Relaxed structures: SnSi2

In SnSi2, every Sn atom was replaced by C, Ge or Pb. Each began in the structure of SnSi2, and the atoms and the lattice relaxed within its symmetry.

SnSi2 (P2/m), relaxed in r2SCAN (our DFT code):
{"group": "P2/m", "cell": {"a": 7.135, "b": 4.119, "c": 10.063, "beta": 90.73}, "sites": [["Si", "2m", 0.3362, 0, 0.9695], ["Si", "2n", 0.1726, 0.5, 0.0397], ["Si", "2n", 0.1908, 0.5, 0.2789], ["Si", "2n", 0.4914, 0.5, 0.3805], ["Sn", "2m", 0.0198, 0, 0.3638], ["Sn", "2m", 0.3463, 0, 0.7155]]}

SnSi2 (P2/m), relaxed in PBEsol (our DFT code):
{"group": "P2/m", "cell": {"a": 7.109, "b": 4.11, "c": 10.022, "beta": 90.76}, "sites": [["Si", "2m", 0.3357, 0, 0.9704], ["Si", "2n", 0.1721, 0.5, 0.0389], ["Si", "2n", 0.1915, 0.5, 0.2781], ["Si", "2n", 0.492, 0.5, 0.3806], ["Sn", "2m", 0.0209, 0, 0.3637], ["Sn", "2m", 0.3462, 0, 0.7158]]}

SnSi2 (P2/m), relaxed in HSE06 (our DFT code):
{"group": "P2/m", "cell": {"a": 7.122, "b": 4.113, "c": 10.051, "beta": 90.72}, "sites": [["Si", "2m", 0.3361, 0, 0.9694], ["Si", "2n", 0.1722, 0.5, 0.0396], ["Si", "2n", 0.1902, 0.5, 0.2789], ["Si", "2n", 0.4913, 0.5, 0.3804], ["Sn", "2m", 0.0195, 0, 0.3639], ["Sn", "2m", 0.3466, 0, 0.7154]]}

SnSi2 (P2/m), relaxed in LDA (CP2K):
{"group": "P2/m", "cell": {"a": 7.022, "b": 4.062, "c": 9.914, "beta": 90.54}, "sites": [["Si", "2m", 0.3357, 0, 0.9693], ["Si", "2n", 0.1716, 0.5, 0.0394], ["Si", "2n", 0.1887, 0.5, 0.2794], ["Si", "2n", 0.4915, 0.5, 0.3801], ["Sn", "2m", 0.0178, 0, 0.3644], ["Sn", "2m", 0.346, 0, 0.7154]]}

CSi2 (P2/m), unstable to distortion according to a learned potential, relaxed in r2SCAN (our DFT code):
{"group": "P2/m", "cell": {"a": 5.689, "b": 3.143, "c": 8.684, "beta": 94.07}, "sites": [["C", "2m", 0.0084, 0, 0.5943], ["C", "2m", 0.2407, 0, 0.3358], ["Si", "2m", 0.3571, 0, 0.1293], ["Si", "2n", 0.1739, 0.5, 0.6817], ["Si", "2n", 0.1827, 0.5, 0.9519], ["Si", "2n", 0.4276, 0.5, 0.3726]]}

CSi2 (P2/m), unstable to distortion according to a learned potential, relaxed in PBEsol (our DFT code):
{"group": "P2/m", "cell": {"a": 5.655, "b": 3.12, "c": 8.695, "beta": 93.42}, "sites": [["C", "2m", 0.0078, 0, 0.5923], ["C", "2m", 0.2384, 0, 0.3364], ["Si", "2m", 0.3626, 0, 0.13], ["Si", "2n", 0.1736, 0.5, 0.6802], ["Si", "2n", 0.1847, 0.5, 0.95], ["Si", "2n", 0.4258, 0.5, 0.3731]]}

CSi2 (P2/m), unstable to distortion according to a learned potential, relaxed in HSE06 (our DFT code):
{"group": "P2/m", "cell": {"a": 5.648, "b": 3.124, "c": 8.712, "beta": 93.65}, "sites": [["C", "2m", 0.0081, 0, 0.5932], ["C", "2m", 0.2404, 0, 0.3356], ["Si", "2m", 0.3586, 0, 0.1299], ["Si", "2n", 0.1726, 0.5, 0.6808], ["Si", "2n", 0.1838, 0.5, 0.9501], ["Si", "2n", 0.4272, 0.5, 0.3739]]}

CSi2 (P2/m), unstable to distortion according to a learned potential, relaxed in LDA (CP2K):
{"group": "P2/m", "cell": {"a": 5.61, "b": 3.095, "c": 8.651, "beta": 93.07}, "sites": [["C", "2m", 0.0059, 0, 0.5926], ["C", "2m", 0.2422, 0, 0.3363], ["Si", "2m", 0.3591, 0, 0.1284], ["Si", "2n", 0.1709, 0.5, 0.6804], ["Si", "2n", 0.1841, 0.5, 0.9492], ["Si", "2n", 0.4294, 0.5, 0.3737]]}

GeSi2 (P2/m), relaxed in r2SCAN (our DFT code):
{"group": "P2/m", "cell": {"a": 6.749, "b": 3.9, "c": 9.545, "beta": 90.0}, "sites": [["Ge", "2m", 0.0036, 0, 0.3723], ["Ge", "2m", 0.3377, 0, 0.7102], ["Si", "2m", 0.3339, 0, 0.961], ["Si", "2n", 0.1673, 0.5, 0.0409], ["Si", "2n", 0.1709, 0.5, 0.2888], ["Si", "2n", 0.4971, 0.5, 0.3762]]}

GeSi2 (P2/m), relaxed in PBEsol (our DFT code):
{"group": "P2/m", "cell": {"a": 6.739, "b": 3.896, "c": 9.532, "beta": 90.0}, "sites": [["Ge", "2m", 0.0037, 0, 0.6278], ["Ge", "2m", 0.3379, 0, 0.2897], ["Si", "2m", 0.3338, 0, 0.0388], ["Si", "2n", 0.1673, 0.5, 0.9592], ["Si", "2n", 0.1711, 0.5, 0.7114], ["Si", "2n", 0.497, 0.5, 0.6237]]}

GeSi2 (P2/m), relaxed in HSE06 (our DFT code):
{"group": "P2/m", "cell": {"a": 6.751, "b": 3.901, "c": 9.548, "beta": 90.01}, "sites": [["Ge", "2m", 0.0037, 0, 0.3722], ["Ge", "2m", 0.3378, 0, 0.7103], ["Si", "2m", 0.3339, 0, 0.9611], ["Si", "2n", 0.1674, 0.5, 0.0409], ["Si", "2n", 0.1711, 0.5, 0.2886], ["Si", "2n", 0.4969, 0.5, 0.3763]]}

GeSi2 (P2/m), relaxed in LDA (CP2K):
{"group": "P2/m", "cell": {"a": 6.673, "b": 3.857, "c": 9.438, "beta": 90.01}, "sites": [["Ge", "2m", 0.0031, 0, 0.6274], ["Ge", "2m", 0.3373, 0, 0.29], ["Si", "2m", 0.3338, 0, 0.0392], ["Si", "2n", 0.1673, 0.5, 0.959], ["Si", "2n", 0.1705, 0.5, 0.7109], ["Si", "2n", 0.4972, 0.5, 0.6239]]}

PbSi2 (P2/m), relaxed in r2SCAN (our DFT code):
{"group": "P2/m", "cell": {"a": 7.296, "b": 4.193, "c": 10.221, "beta": 91.75}, "sites": [["Pb", "2m", 0.0313, 0, 0.3613], ["Pb", "2m", 0.3456, 0, 0.7168], ["Si", "2m", 0.3375, 0, 0.9737], ["Si", "2n", 0.1766, 0.5, 0.0389], ["Si", "2n", 0.2024, 0.5, 0.2751], ["Si", "2n", 0.493, 0.5, 0.3824]]}

PbSi2 (P2/m), relaxed in PBEsol (our DFT code):
{"group": "P2/m", "cell": {"a": 7.274, "b": 4.172, "c": 10.193, "beta": 92.05}, "sites": [["Pb", "2m", 0.0346, 0, 0.3615], ["Pb", "2m", 0.3438, 0, 0.7175], ["Si", "2m", 0.3368, 0, 0.9749], ["Si", "2n", 0.1757, 0.5, 0.0377], ["Si", "2n", 0.2051, 0.5, 0.2735], ["Si", "2n", 0.4947, 0.5, 0.3827]]}

PbSi2 (P2/m), relaxed in HSE06 (our DFT code):
{"group": "P2/m", "cell": {"a": 7.265, "b": 4.19, "c": 10.197, "beta": 91.51}, "sites": [["Pb", "2m", 0.0291, 0, 0.3614], ["Pb", "2m", 0.347, 0, 0.7167], ["Si", "2m", 0.3369, 0, 0.9731], ["Si", "2n", 0.1753, 0.5, 0.0389], ["Si", "2n", 0.1999, 0.5, 0.2756], ["Si", "2n", 0.4923, 0.5, 0.382]]}

PbSi2 (P2/m), relaxed in LDA (CP2K):
{"group": "P2/m", "cell": {"a": 7.128, "b": 4.117, "c": 10.022, "beta": 91.13}, "sites": [["Pb", "2m", 0.0241, 0, 0.3624], ["Pb", "2m", 0.3465, 0, 0.7168], ["Si", "2m", 0.3362, 0, 0.973], ["Si", "2n", 0.1736, 0.5, 0.0387], ["Si", "2n", 0.1959, 0.5, 0.2766], ["Si", "2n", 0.4916, 0.5, 0.3814]]}

PbSi2 (P2/m), held on the lattice of SnSi2, relaxed in r2SCAN (our DFT code):
{"group": "P2/m", "cell": {"a": 7.13, "b": 4.122, "c": 10.06, "beta": 90.69}, "sites": [["Pb", "2m", 0.0323, 0, 0.3615], ["Pb", "2m", 0.3444, 0, 0.7178], ["Si", "2m", 0.3364, 0, 0.9744], ["Si", "2n", 0.1745, 0.5, 0.038], ["Si", "2n", 0.2039, 0.5, 0.2739], ["Si", "2n", 0.4936, 0.5, 0.3827]]}

PbSi2 (P2/m), held on the lattice of SnSi2, relaxed in PBEsol (our DFT code):
{"group": "P2/m", "cell": {"a": 7.104, "b": 4.115, "c": 10.018, "beta": 90.7}, "sites": [["Pb", "2m", 0.0375, 0, 0.3617], ["Pb", "2m", 0.3408, 0, 0.7186], ["Si", "2m", 0.3357, 0, 0.9762], ["Si", "2n", 0.1738, 0.5, 0.0365], ["Si", "2n", 0.2084, 0.5, 0.2721], ["Si", "2n", 0.4968, 0.5, 0.3829]]}

PbSi2 (P2/m), held on the lattice of SnSi2, relaxed in HSE06 (our DFT code):
{"group": "P2/m", "cell": {"a": 7.118, "b": 4.116, "c": 10.048, "beta": 90.69}, "sites": [["Pb", "2m", 0.0296, 0, 0.3616], ["Pb", "2m", 0.3462, 0, 0.7176], ["Si", "2m", 0.3363, 0, 0.9736], ["Si", "2n", 0.1737, 0.5, 0.0382], ["Si", "2n", 0.2011, 0.5, 0.2746], ["Si", "2n", 0.4926, 0.5, 0.3824]]}

PbSi2 (P2/m), held on the lattice of SnSi2, relaxed in LDA (CP2K):
{"group": "P2/m", "cell": {"a": 7.017, "b": 4.066, "c": 9.909, "beta": 90.51}, "sites": [["Pb", "2m", 0.0244, 0, 0.3626], ["Pb", "2m", 0.3459, 0, 0.7173], ["Si", "2m", 0.3356, 0, 0.9734], ["Si", "2n", 0.1724, 0.5, 0.0382], ["Si", "2n", 0.1967, 0.5, 0.2759], ["Si", "2n", 0.4917, 0.5, 0.3817]]}
